Y2PtCu (P4/mmm)

Y2PtCu was built from Y2AuCu (P4/mmm) by replacing Au by Pt.

Method
r2SCAN: meta-GGA DFT, gave the structure
HSE06: hybrid DFT, relaxed for itself

Computing times, on virtual CPUs of a shared AMD EPYC server
Method | k-points | One run
r2SCAN | 8×8×11 | 42 s on 1 CPU
r2SCAN+D3(BJ)-ATM | 8×8×11 | 24 s on 1 CPU
HSE06 | 7×7×9 | 34 s on 4 CPUs
One run is the wall time to compute the 4-atom cell from scratch, at fixed geometry with those k-points, plus any analysis of its bands, orbitals and charges, which differs between methods.

The plasma energy is the unscreened one, from the bands' slopes on the Fermi surface, which was sampled on a fine grid of its own, and not on the k-mesh. It is not the plasmon's energy, which is shifted by transitions between bands. Among metals that have been measured, Drude fits to optical data mostly come within 10% of such values for simple and noble metals. They are up to about 40% lower for transition metals and their compounds, and lower still for strongly correlated ones. The mean over directions is a root mean square. Spin-orbit coupling can matter with Pt: in tests on metals with 5d elements, it lowered the plasma energy by 5% typically and 17% at most. The resistivity is only the part that phonons cause in a perfect, ordered crystal, by the Boltzmann equation with harmonic phonons and no thermal expansion. In tests, half of 74 compounds measured 1.1 to 2 times r2SCAN's value, or 1.2 to 2.1 times PBEsol's, in part from their defects. A quarter measured more, carbides often several times as much, and a few about a third less than was computed. Spin-orbit coupling is left out, and can matter with Pt: in tests with Ta, W, Re, Ir and Pt, leaving it out put the resistivity 4 to 36% low. The mean over directions is the inverse of the mean conductivity, and is near a polycrystal's value. HSE06 tends to make a metal's bands too wide and its moments too large, so a GGA is often nearer to measurement.

Structure
{"space_group": "P4/mmm (No. 123)", "abc_angstrom": [4.894, 4.894, 3.492], "angles": [90, 90, 90], "sites": [["Cu", "1a", 0, 0, 0], ["Y", "2e", 0, 0.5, 0.5], ["Pt", "1c", 0.5, 0.5, 0]]}

Properties
Method | Formation energy (eV/atom) | Volume per atom (Å³) | Resistivity from phonons at 300 K (mean over directions), in μΩ cm | Drude plasma energy (mean over directions), in eV
r2SCAN | −0.789 | 20.91 | 19.7 | 5.79
HSE06 | −0.824 | 21.13 | n/a | n/a

It has no band gap in r2SCAN. It has none in HSE06 either.

Stability
At 0 K, r2SCAN finds no imaginary vibration in a supercell of 64 atoms.